Relaxed structures: Ga2AsSb

In Ga2AsSb, one Sb atom in 8 (site 3 of 4) was replaced by P, Ge or Te. All runs used one cell of 32 atoms, in which the atoms and the lattice relaxed.

Ga2AsSb (P1), relaxed in r2SCAN:
32
Lattice="-6.9087 2.0903 0.0062 -0.0008 8.3588 0.0007 -4.3838 -2.0905 -14.2174" pbc="T T T"
Ga -4.45 2.089 -14.087
Ga -4.45 6.268 -14.087
Sb -8.765 0 -13.643
Sb -8.765 4.179 -13.642
Ga -8.048 2.089 -12.238
Ga -8.049 6.268 -12.238
As -5.595 2.089 -11.914
As -5.595 6.269 -11.913
Ga -4.915 -0.001 -10.717
Ga -4.915 4.178 -10.717
As -9.408 2.09 -10.169
As -9.408 6.269 -10.169
Ga -8.893 4.179 -8.891
Ga -8.894 8.358 -8.891
Sb -6.268 0 -8.441
Sb -6.268 4.179 -8.441
Ga -5.579 2.089 -7.023
Ga -5.579 6.269 -7.023
As -3.118 2.09 -6.707
As -3.118 6.269 -6.707
Ga -2.435 -0.001 -5.509
Ga -2.435 4.179 -5.509
As -6.934 2.091 -4.959
As -6.934 6.27 -4.959
Ga -6.383 4.18 -3.703
Ga -6.383 8.359 -3.703
Sb -3.799 4.18 -3.236
Sb -3.8 8.359 -3.236
Ga -3.215 2.09 -1.782
Ga -3.215 6.269 -1.781
Sb -0.645 2.09 -1.335
Sb -0.646 6.269 -1.334

Ga2AsSb (P1), relaxed in PBEsol:
32
Lattice="-6.8993 2.0849 0.0064 -0.0015 8.3349 0.0016 -4.3775 -2.0858 -14.1931" pbc="T T T"
Ga -4.446 2.081 -14.06
Ga -4.446 6.249 -14.059
Sb -8.756 -0.001 -13.62
Sb -8.757 4.167 -13.619
Ga -8.036 2.082 -12.212
Ga -8.037 6.25 -12.211
As -5.589 2.082 -11.891
As -5.59 6.25 -11.89
Ga -4.907 -0.002 -10.698
Ga -4.908 4.165 -10.697
As -9.395 2.084 -10.151
As -9.395 6.251 -10.15
Ga -8.881 4.167 -8.875
Ga -8.882 8.334 -8.874
Sb -6.261 0 -8.429
Sb -6.262 4.167 -8.428
Ga -5.569 2.083 -7.009
Ga -5.57 6.25 -7.008
As -3.114 2.083 -6.695
As -3.115 6.251 -6.694
Ga -2.429 -0.001 -5.502
Ga -2.43 4.166 -5.501
As -6.924 2.085 -4.951
As -6.924 6.253 -4.95
Ga -6.374 4.168 -3.699
Ga -6.375 8.335 -3.698
Sb -3.794 4.168 -3.234
Sb -3.794 8.335 -3.234
Ga -3.211 2.083 -1.776
Ga -3.211 6.251 -1.775
Sb -0.644 2.084 -1.336
Sb -0.644 6.252 -1.335

Ga2AsSb (P1), relaxed in r2SCAN0:
32
Lattice="-6.8747 2.0734 0.0001 0.0002 8.2942 0.0001 -4.3749 -2.0739 -14.167" pbc="T T T"
Ga -4.438 2.073 -14.038
Ga -4.438 6.22 -14.038
Sb -8.735 0 -13.601
Sb -8.734 4.147 -13.601
Ga -8.02 2.073 -12.198
Ga -8.02 6.22 -12.198
As -5.578 2.073 -11.876
As -5.578 6.221 -11.876
Ga -4.901 0 -10.68
Ga -4.901 4.147 -10.679
As -9.371 2.073 -10.14
As -9.37 6.22 -10.14
Ga -8.855 4.147 -8.864
Ga -8.855 8.294 -8.864
Sb -6.244 0 -8.416
Sb -6.244 4.147 -8.416
Ga -5.557 2.073 -7
Ga -5.557 6.22 -7
As -3.108 2.073 -6.685
As -3.107 6.221 -6.685
Ga -2.429 0 -5.487
Ga -2.429 4.147 -5.487
As -6.905 2.074 -4.946
As -6.905 6.221 -4.946
Ga -6.354 4.147 -3.693
Ga -6.354 8.294 -3.693
Sb -3.784 4.147 -3.227
Sb -3.784 8.294 -3.227
Ga -3.199 2.073 -1.776
Ga -3.199 6.22 -1.776
Sb -0.644 2.074 -1.333
Sb -0.643 6.221 -1.333

P substituting for Sb (site 3 of 4) in Ga2AsSb (P1), 1 in 8, relaxed in r2SCAN:
32
Lattice="-6.8568 2.0751 0.0078 -0.0004 8.2991 0.0005 -4.3475 -2.0755 -14.116" pbc="T T T"
Ga -4.405 6.258 -13.966
Ga -4.43 2.039 -13.946
Sb -8.68 0.006 -13.534
Sb -8.701 4.142 -13.528
Ga -7.988 2.078 -12.111
Ga -7.977 6.218 -12.137
As -5.545 6.253 -11.782
As -5.541 2.05 -11.746
Ga -4.847 4.169 -10.622
Ga -4.939 -0.018 -10.449
As -9.285 6.249 -10.063
As -9.328 2.049 -10.039
Ga -8.809 4.146 -8.83
Ga -8.623 8.303 -8.786
P -6.203 0 -8.375
Sb -6.212 4.147 -8.379
Ga -5.586 1.936 -7.08
Ga -5.564 6.36 -7.103
As -3.134 2.047 -6.689
As -3.092 6.251 -6.711
Ga -2.427 -0.006 -5.479
Ga -2.47 4.154 -5.51
As -6.884 2.043 -4.972
As -6.901 6.259 -5.008
Ga -6.331 4.162 -3.765
Ga -6.367 8.288 -3.667
Sb -3.775 4.156 -3.226
Sb -3.789 8.293 -3.219
Ga -3.201 2.073 -1.777
Ga -3.198 6.226 -1.759
Sb -0.634 2.079 -1.375
Sb -0.645 6.221 -1.278

P substituting for Sb (site 3 of 4) in Ga2AsSb (P1), 1 in 8, relaxed in PBEsol:
32
Lattice="-6.8402 2.0706 0.0093 -0.0006 8.2805 0.0004 -4.3337 -2.0705 -14.0798" pbc="T T T"
Ga -4.422 2.03 -13.908
Ga -4.391 6.248 -13.929
Sb -8.655 0.007 -13.496
Sb -8.681 4.131 -13.494
Ga -7.965 2.075 -12.075
Ga -7.955 6.202 -12.103
As -5.529 6.242 -11.751
As -5.524 2.045 -11.711
Ga -4.83 4.162 -10.596
Ga -4.926 -0.019 -10.418
As -9.305 2.043 -10.01
As -9.26 6.237 -10.033
Ga -8.786 4.136 -8.806
Ga -8.595 8.285 -8.761
P -6.188 0 -8.354
Sb -6.195 4.138 -8.357
Ga -5.572 1.928 -7.062
Ga -5.548 6.349 -7.087
As -3.128 2.043 -6.671
As -3.084 6.238 -6.694
Ga -2.417 -0.005 -5.466
Ga -2.464 4.145 -5.499
As -6.863 2.038 -4.956
As -6.883 6.247 -4.998
Ga -6.313 4.155 -3.761
Ga -6.356 8.268 -3.654
Sb -3.762 4.147 -3.218
Sb -3.781 8.273 -3.214
Ga -3.195 2.066 -1.77
Ga -3.19 6.213 -1.752
Sb -0.629 2.074 -1.381
Sb -0.641 6.207 -1.271

P substituting for Sb (site 3 of 4) in Ga2AsSb (P1), 1 in 8, relaxed in r2SCAN0:
32
Lattice="-6.8216 2.0599 0.0025 0.0008 8.2421 -0.0007 -4.3358 -2.0597 -14.0617" pbc="T T T"
Ga -4.416 2.028 -13.895
Ga -4.391 6.217 -13.915
Sb -8.646 0.007 -13.488
Sb -8.666 4.114 -13.483
Ga -7.956 2.064 -12.07
Ga -7.944 6.178 -12.096
As -5.521 2.036 -11.707
As -5.523 6.211 -11.743
Ga -4.83 4.142 -10.583
Ga -4.921 -0.016 -10.413
As -9.287 2.035 -10.007
As -9.245 6.206 -10.031
Ga -8.768 4.118 -8.801
Ga -8.585 8.246 -8.758
Sb -6.185 4.119 -8.351
P -6.177 0 -8.347
Ga -5.562 1.925 -7.053
Ga -5.54 6.315 -7.075
As -3.122 2.034 -6.664
As -3.079 6.208 -6.686
Ga -2.42 -0.005 -5.454
Ga -2.461 4.126 -5.487
As -6.852 2.028 -4.954
As -6.869 6.215 -4.991
Ga -6.302 4.132 -3.75
Ga -6.336 8.23 -3.655
Sb -3.759 4.127 -3.216
Sb -3.772 8.235 -3.208
Ga -3.185 2.059 -1.772
Ga -3.182 6.182 -1.754
Sb -0.632 2.065 -1.371
Sb -0.642 6.179 -1.276

Ge substituting for Sb (site 3 of 4) in Ga2AsSb (P1), 1 in 8, relaxed in r2SCAN:
32
Lattice="-6.8927 2.0606 -0.0066 -0.0008 8.2397 0.0012 -4.4002 -2.0615 -14.254" pbc="T T T"
Ga -4.484 2.048 -14.087
Ga -4.473 6.188 -14.091
Sb -8.776 0.002 -13.685
Sb -8.786 4.117 -13.69
Ga -8.052 2.065 -12.223
Ga -8.047 6.172 -12.233
As -5.607 2.039 -11.914
As -5.607 6.199 -11.924
Ga -4.921 4.123 -10.73
Ga -4.989 -0.007 -10.58
As -9.423 2.039 -10.186
As -9.399 6.2 -10.184
Ga -8.874 4.11 -8.935
Ga -8.713 8.25 -8.888
Ge -6.279 -0.001 -8.497
Sb -6.265 4.121 -8.461
Ga -5.598 1.922 -7.118
Ga -5.587 6.316 -7.123
As -3.128 6.187 -6.77
As -3.142 2.052 -6.749
Ga -2.451 4.128 -5.553
Ga -2.432 -0.01 -5.549
As -6.92 2.052 -5.02
As -6.928 6.19 -5.033
Ga -6.373 4.124 -3.763
Ga -6.39 8.235 -3.732
Sb -3.798 4.121 -3.27
Sb -3.804 8.239 -3.273
Ga -3.212 2.056 -1.779
Ga -3.211 6.182 -1.778
Sb -0.644 2.061 -1.366
Sb -0.649 6.18 -1.337

Ge substituting for Sb (site 3 of 4) in Ga2AsSb (P1), 1 in 8, relaxed in PBEsol:
32
Lattice="-6.8766 2.0549 -0.0054 -0.0013 8.2153 0.0016 -4.3873 -2.0559 -14.2158" pbc="T T T"
Ga -4.462 6.17 -14.052
Ga -4.474 2.041 -14.049
Sb -8.766 4.105 -13.653
Sb -8.754 0.002 -13.647
Ga -8.03 2.06 -12.188
Ga -8.027 6.152 -12.196
As -5.592 2.032 -11.878
As -5.592 6.182 -11.888
Ga -4.909 4.11 -10.699
Ga -4.974 -0.007 -10.551
As -9.401 2.031 -10.157
As -9.377 6.184 -10.152
Ga -8.85 4.098 -8.909
Ga -8.695 8.226 -8.862
Ge -6.266 -0.001 -8.473
Sb -6.249 4.108 -8.433
Ga -5.584 1.915 -7.1
Ga -5.574 6.298 -7.105
As -3.123 6.168 -6.752
As -3.136 2.046 -6.73
Ga -2.423 -0.01 -5.537
Ga -2.442 4.115 -5.539
As -6.9 2.047 -5.007
As -6.909 6.17 -5.02
Ga -6.355 4.113 -3.752
Ga -6.375 8.211 -3.722
Sb -3.785 4.108 -3.263
Sb -3.794 8.215 -3.268
Ga -3.205 2.049 -1.772
Ga -3.203 6.165 -1.771
Sb -0.64 2.054 -1.366
Sb -0.644 6.162 -1.335

Te substituting for Sb (site 3 of 4) in Ga2AsSb (P1), 1 in 8, relaxed in r2SCAN:
32
Lattice="-6.9457 2.1182 -0.0105 -0.0177 8.4139 -0.03 -4.4188 -2.0429 -14.2498" pbc="T T T"
Ga -4.497 6.38 -14.156
Ga -4.491 2.166 -14.141
Sb -8.826 0.061 -13.691
Sb -8.837 4.267 -13.7
Ga -8.111 2.166 -12.303
Ga -8.116 6.378 -12.318
As -5.651 2.168 -11.959
As -5.659 6.354 -11.975
Ga -4.91 0.057 -10.853
Ga -4.95 4.267 -10.786
As -9.461 2.169 -10.211
As -9.473 6.353 -10.239
Ga -9.065 8.465 -8.986
Ga -8.968 4.272 -8.938
Te -6.303 0.033 -8.463
Sb -6.326 4.242 -8.511
Ga -5.596 2.215 -7
Ga -5.602 6.281 -7.015
As -3.139 2.121 -6.728
As -3.138 6.342 -6.732
Ga -2.457 0.035 -5.508
Ga -2.468 4.228 -5.533
As -6.987 2.123 -4.972
As -6.997 6.347 -4.987
Ga -6.418 4.24 -3.739
Ga -6.429 8.447 -3.738
Sb -3.827 4.222 -3.256
Sb -3.839 8.426 -3.265
Ga -3.229 2.122 -1.801
Ga -3.24 6.326 -1.809
Sb -0.666 6.312 -1.35
Sb -0.653 2.104 -1.348

Te substituting for Sb (site 3 of 4) in Ga2AsSb (P1), 1 in 8, relaxed in PBEsol:
32
Lattice="-6.9246 2.1141 -0.0078 -0.0185 8.395 -0.0305 -4.3993 -2.0368 -14.2019" pbc="T T T"
Ga -4.472 2.16 -14.093
Ga -4.478 6.37 -14.11
Sb -8.805 4.257 -13.65
Sb -8.793 0.062 -13.643
Ga -8.078 2.161 -12.258
Ga -8.084 6.365 -12.277
As -5.626 2.163 -11.914
As -5.635 6.34 -11.933
Ga -4.889 0.056 -10.81
Ga -4.925 4.26 -10.751
As -9.422 2.165 -10.171
As -9.434 6.339 -10.204
Ga -9.031 8.446 -8.951
Ga -8.939 4.264 -8.904
Sb -6.305 4.233 -8.487
Te -6.283 0.035 -8.436
Ga -5.581 2.21 -6.977
Ga -5.586 6.269 -6.995
As -3.129 2.116 -6.703
As -3.128 6.33 -6.706
Ga -2.45 0.037 -5.488
Ga -2.464 4.22 -5.517
As -6.966 2.119 -4.95
As -6.978 6.337 -4.969
Ga -6.399 4.234 -3.732
Ga -6.412 8.429 -3.724
Sb -3.828 8.407 -3.253
Sb -3.815 4.215 -3.245
Ga -3.22 2.119 -1.795
Ga -3.232 6.313 -1.801
Sb -0.648 2.1 -1.349
Sb -0.661 6.297 -1.345
